Relaxed structures: Te

One point defect at a time was put into pure Te: Te vacancy; H interstitial. The perfect cell has 27 atoms. Its lattice was held, and the atoms relaxed.

Te (P3221), relaxed in PBE (CP2K):
{"group": "P3_221", "cell": {"a": 4.573, "c": 5.936}, "sites": [["Te", "3b", 0, 0.2596, "5/6"]]}

A neutral Te vacancy in Te (P3221), 27-atom cell, relaxed in PBEsol (GPAW) (doubtful):
{"group": "C2", "cell": {"a": 14.037, "b": 12.892, "c": 9.53, "beta": 96.62}, "sites": [["Te", "2a", 0, 0.0986, 0], ["Te", "2a", 0, 0.466, 0], ["Te", "4c", 0.0027, 0.7794, 0.3534], ["Te", "4c", 0.0087, 0.439, 0.3515], ["Te", "4c", 0.0137, 0.1064, 0.3548], ["Te", "4c", 0.1174, 0.9085, 0.9601], ["Te", "4c", 0.1542, 0.2633, 0.9762], ["Te", "4c", 0.1553, 0.6041, 0.9821], ["Te", "4c", 0.1597, 0.637, 0.3311], ["Te", "4c", 0.1636, 0.3011, 0.3237], ["Te", "4c", 0.1673, 0.9631, 0.3344], ["Te", "4c", 0.1785, 0.6021, 0.6942], ["Te", "4c", 0.1805, 0.9454, 0.6974], ["Te", "4c", 0.182, 0.2714, 0.692]]}

A neutral Te vacancy in Te (P3221), 27-atom cell, relaxed in PBE (CP2K):
{"group": "C2", "cell": {"a": 14.272, "b": 13.72, "c": 9.899, "beta": 93.14}, "sites": [["Te", "2a", 0, 0.1174, 0], ["Te", "2a", 0, 0.4737, 0], ["Te", "4c", 0.0134, 0.7624, 0.3624], ["Te", "4c", 0.0142, 0.4326, 0.3572], ["Te", "4c", 0.015, 0.1046, 0.3569], ["Te", "4c", 0.1267, 0.9303, 0.9749], ["Te", "4c", 0.152, 0.6063, 0.9756], ["Te", "4c", 0.1529, 0.2645, 0.9726], ["Te", "4c", 0.165, 0.9702, 0.3301], ["Te", "4c", 0.1685, 0.3029, 0.3256], ["Te", "4c", 0.1691, 0.6313, 0.3326], ["Te", "4c", 0.1762, 0.9384, 0.7067], ["Te", "4c", 0.1784, 0.2648, 0.694], ["Te", "4c", 0.179, 0.5991, 0.6966]]}

A neutral H interstitial in Te (P3221), 27-atom cell, relaxed in PBEsol (GPAW):
28
Lattice="6.446 3.7216 5.9507 0 -7.4432 5.9507 6.446 -3.7216 -5.9507" pbc="T T T"
Te 6.919 -4.763 -3.906
Te 5.203 -3.702 -1.906
Te 11.217 -2.491 -0.286
Te 7.052 -10.121 0.042
Te 2.655 -2.715 0.027
Te 7.027 -2.703 0.011
Te 4.815 -6.431 0.061
Te 4.871 -8.475 2.027
Te 9.169 -8.463 2.038
Te 2.748 -4.783 2.004
Te 7.039 -4.736 2
Te 11.271 -4.441 2.025
Te 4.875 -1.043 1.952
Te 9.165 -1.005 2.006
H 12.093 -2.889 2.316
Te 5.252 -3.732 3.935
Te 3.059 -0.02 3.88
Te 3.115 -7.453 3.996
Te 7.401 -7.434 4.006
Te 7.378 0.024 3.958
Te 1.064 -3.849 4.092
Te 9.371 -3.614 4.139
Te 6.984 -2.678 5.926
Te 4.874 -6.423 5.962
Te 9.158 -6.411 5.988
Te 2.791 -2.709 6.027
Te 7.056 -4.719 7.939
Te 5.33 -3.613 9.883

A neutral H interstitial in Te (P3221), 27-atom cell, relaxed in PBE (CP2K):
28
Lattice="6.8598 3.9605 5.9363 0 -7.9211 5.9363 6.8598 -3.9605 -5.9363" pbc="T T T"
Te 7.427 -4.975 -3.948
Te 5.657 -3.936 -1.963
Te 4.983 -6.934 0.036
Te 2.874 -2.941 0.008
Te 7.46 -2.904 -0.006
Te 5.196 -1.06 1.94
Te 5.13 -8.984 2.01
Te 9.748 -8.948 2.017
Te 2.948 -5.035 1.979
Te 7.433 -4.972 1.973
Te 9.724 -1.037 1.982
Te 11.969 -4.61 2.069
H 12.516 -3.069 2.579
Te 5.617 -3.978 3.922
Te 3.397 0.025 3.882
Te 3.368 -7.943 3.991
Te 7.932 -7.921 3.97
Te 1.215 -4.041 4.015
Te 7.947 0.02 3.96
Te 9.872 -3.907 4.16
Te 5.135 1.314 5.638
Te 5.177 -6.907 5.924
Te 7.405 -2.961 5.941
Te 9.7 -6.885 5.966
Te 0.663 -6.836 5.976
Te 2.941 -2.932 5.999
Te 7.509 -5.045 7.928
Te 5.779 -3.862 9.871
